Relaxed structures: Ga

A uniaxial stress strained pure Ga along [110]. Positive strain is tensile. The atoms and the rest of the lattice relaxed, so that the only stress is the imposed one.

Ga (I-43d), unstable to distortion according to a learned potential, relaxed in PBE (GPAW):
{"group": "I-43d", "cell": {"a": 6.102}, "sites": [["Ga", "12b", 0, 0.25, 0.875]]}

Ga (I-43d), -3% uniaxial strain along [110], relaxed in PBE (GPAW):
{"group": "Fdd2", "cell": {"a": 8.37, "b": 8.739, "c": 6.189}, "sites": [["Ga", "8a", 0, 0, 0.8645], ["Ga", "16b", 0.0717, 0.1957, 0.5053]]}

Ga (I-43d), -1.5% uniaxial strain along [110], relaxed in PBE (GPAW):
{"group": "Fdd2", "cell": {"a": 8.5, "b": 8.696, "c": 6.147}, "sites": [["Ga", "8a", 0, 0, 0.8668], ["Ga", "16b", 0.069, 0.1937, 0.5041]]}

Ga (I-43d), +1.5% uniaxial strain along [110], relaxed in PBE (GPAW):
{"group": "Fdd2", "cell": {"a": 8.484, "b": 8.759, "c": 6.145}, "sites": [["Ga", "8a", 0, 0, 0.8653], ["Ga", "16b", 0.0702, 0.1949, 0.5048]]}

Ga (I-43d), +3% uniaxial strain along [110], relaxed in PBE (GPAW):
{"group": "Fdd2", "cell": {"a": 8.407, "b": 8.888, "c": 6.135}, "sites": [["Ga", "8a", 0, 0, 0.8611], ["Ga", "16b", 0.0737, 0.1982, 0.5069]]}

Ga (I-43d), +3% uniaxial strain along [110], other dimensions held, relaxed in PBE (GPAW):
{"group": "Fdd2", "cell": {"a": 8.629, "b": 8.888, "c": 6.102}, "sites": [["Ga", "8a", 0, 0, 0.8659], ["Ga", "16b", 0.0691, 0.1948, 0.5046]]}
